Relaxed structures: TaNb3C2N2

Biaxial strain was applied to TaNb3C2N2 in the (001) plane. Positive strain is tensile. Indices refer to the conventional cell of the ordered crystal (Pmm2). The atoms and the rest of the lattice relaxed, so that the only stress is the imposed one.

TaNb3C2N2 (Pmm2), relaxed in BLYP (SIESTA):
{"group": "Pmm2", "cell": {"a": 2.905, "b": 6.12, "c": 5.278}, "sites": [["C", "2g", 0, 0.2528, 0.6662], ["N", "1a", 0, 0, 0.1697], ["N", "1b", 0, 0.5, 0.1644], ["Nb", "1c", 0.5, 0, 0.8317], ["Nb", "2h", 0.5, 0.2495, 0.3354], ["Ta", "1d", 0.5, 0.5, 0.8309]]}

TaNb3C2N2 (Pmm2), +0.5% biaxial strain in the (001) plane, relaxed in r2SCAN (VASP):
{"group": "Pmm2", "cell": {"a": 2.877, "b": 6.048, "c": 5.174}, "sites": [["C", "2g", 0, 0.252, 0.666], ["N", "1a", 0, 0, 0.1696], ["N", "1b", 0, 0.5, 0.1657], ["Nb", "1c", 0.5, 0, 0.8313], ["Nb", "2h", 0.5, 0.2495, 0.3352], ["Ta", "1d", 0.5, 0.5, 0.831]]}

TaNb3C2N2 (Pmm2), +0.5% biaxial strain in the (001) plane, relaxed in PBEsol (VASP):
{"group": "Pmm2", "cell": {"a": 2.863, "b": 6.002, "c": 5.134}, "sites": [["C", "2g", 0, 0.2515, 0.6657], ["N", "1a", 0, 0, 0.1695], ["N", "1b", 0, 0.5, 0.1668], ["Nb", "1c", 0.5, 0, 0.8321], ["Nb", "2h", 0.5, 0.2495, 0.3342], ["Ta", "1d", 0.5, 0.5, 0.8318]]}

TaNb3C2N2 (Pmm2), +0.5% biaxial strain in the (001) plane, relaxed in BLYP (SIESTA):
{"group": "Pmm2", "cell": {"a": 2.919, "b": 6.151, "c": 5.263}, "sites": [["C", "2g", 0, 0.2529, 0.6665], ["N", "1a", 0, 0, 0.1697], ["N", "1b", 0, 0.5, 0.1645], ["Nb", "1c", 0.5, 0, 0.8315], ["Nb", "2h", 0.5, 0.2495, 0.3353], ["Ta", "1d", 0.5, 0.5, 0.8307]]}

TaNb3C2N2 (Pmm2), +1% biaxial strain in the (001) plane, relaxed in r2SCAN (VASP):
{"group": "Pmm2", "cell": {"a": 2.891, "b": 6.078, "c": 5.16}, "sites": [["C", "2g", 0, 0.2522, 0.6662], ["N", "1a", 0, 0, 0.1698], ["N", "1b", 0, 0.5, 0.1658], ["Nb", "1c", 0.5, 0, 0.8311], ["Nb", "2h", 0.5, 0.2495, 0.335], ["Ta", "1d", 0.5, 0.5, 0.8308]]}

TaNb3C2N2 (Pmm2), +1% biaxial strain in the (001) plane, relaxed in PBEsol (VASP):
{"group": "Pmm2", "cell": {"a": 2.877, "b": 6.032, "c": 5.119}, "sites": [["C", "2g", 0, 0.2516, 0.666], ["N", "1a", 0, 0, 0.1697], ["N", "1b", 0, 0.5, 0.1669], ["Nb", "1c", 0.5, 0, 0.8319], ["Nb", "2h", 0.5, 0.2495, 0.334], ["Ta", "1d", 0.5, 0.5, 0.8315]]}

TaNb3C2N2 (Pmm2), +1% biaxial strain in the (001) plane, relaxed in BLYP (SIESTA):
{"group": "Pmm2", "cell": {"a": 2.934, "b": 6.181, "c": 5.249}, "sites": [["C", "2g", 0, 0.253, 0.6667], ["N", "1a", 0, 0, 0.1698], ["N", "1b", 0, 0.5, 0.1647], ["Nb", "1c", 0.5, 0, 0.8314], ["Nb", "2h", 0.5, 0.2495, 0.3352], ["Ta", "1d", 0.5, 0.5, 0.8304]]}

TaNb3C2N2 (Pmm2), +1.5% biaxial strain in the (001) plane, relaxed in r2SCAN (VASP):
{"group": "Pmm2", "cell": {"a": 2.906, "b": 6.108, "c": 5.146}, "sites": [["C", "2g", 0, 0.2523, 0.6665], ["N", "1a", 0, 0, 0.1699], ["N", "1b", 0, 0.5, 0.166], ["Nb", "1c", 0.5, 0, 0.8309], ["Nb", "2h", 0.5, 0.2495, 0.3349], ["Ta", "1d", 0.5, 0.5, 0.8305]]}

TaNb3C2N2 (Pmm2), +1.5% biaxial strain in the (001) plane, relaxed in PBEsol (VASP):
{"group": "Pmm2", "cell": {"a": 2.891, "b": 6.062, "c": 5.105}, "sites": [["C", "2g", 0, 0.2517, 0.6663], ["N", "1a", 0, 0, 0.1699], ["N", "1b", 0, 0.5, 0.1671], ["Nb", "1c", 0.5, 0, 0.8317], ["Nb", "2h", 0.5, 0.2495, 0.3338], ["Ta", "1d", 0.5, 0.5, 0.8313]]}

TaNb3C2N2 (Pmm2), +1.5% biaxial strain in the (001) plane, relaxed in BLYP (SIESTA):
{"group": "Pmm2", "cell": {"a": 2.948, "b": 6.212, "c": 5.234}, "sites": [["C", "2g", 0, 0.2531, 0.6669], ["N", "1a", 0, 0, 0.1699], ["N", "1b", 0, 0.5, 0.1648], ["Nb", "1c", 0.5, 0, 0.8312], ["Nb", "2h", 0.5, 0.2495, 0.335], ["Ta", "1d", 0.5, 0.5, 0.8301]]}

TaNb3C2N2 (Pmm2), +1.5% biaxial strain in the (001) plane, other dimensions held, relaxed in r2SCAN (VASP):
{"group": "Pmm2", "cell": {"a": 2.906, "b": 6.108, "c": 5.188}, "sites": [["C", "2g", 0, 0.2523, 0.6662], ["N", "1a", 0, 0, 0.1698], ["N", "1b", 0, 0.5, 0.1656], ["Nb", "1c", 0.5, 0, 0.831], ["Nb", "2h", 0.5, 0.2495, 0.3353], ["Ta", "1d", 0.5, 0.5, 0.8306]]}

TaNb3C2N2 (Pmm2), +1.5% biaxial strain in the (001) plane, other dimensions held, relaxed in PBEsol (VASP):
{"group": "Pmm2", "cell": {"a": 2.891, "b": 6.062, "c": 5.149}, "sites": [["C", "2g", 0, 0.2517, 0.6659], ["N", "1a", 0, 0, 0.1697], ["N", "1b", 0, 0.5, 0.1667], ["Nb", "1c", 0.5, 0, 0.8319], ["Nb", "2h", 0.5, 0.2495, 0.3342], ["Ta", "1d", 0.5, 0.5, 0.8314]]}

TaNb3C2N2 (Pmm2), +1.5% biaxial strain in the (001) plane, other dimensions held, relaxed in BLYP (SIESTA):
{"group": "Pmm2", "cell": {"a": 2.948, "b": 6.212, "c": 5.278}, "sites": [["C", "2g", 0, 0.2531, 0.6667], ["N", "1a", 0, 0, 0.1699], ["N", "1b", 0, 0.5, 0.1644], ["Nb", "1c", 0.5, 0, 0.8313], ["Nb", "2h", 0.5, 0.2495, 0.3354], ["Ta", "1d", 0.5, 0.5, 0.8302]]}
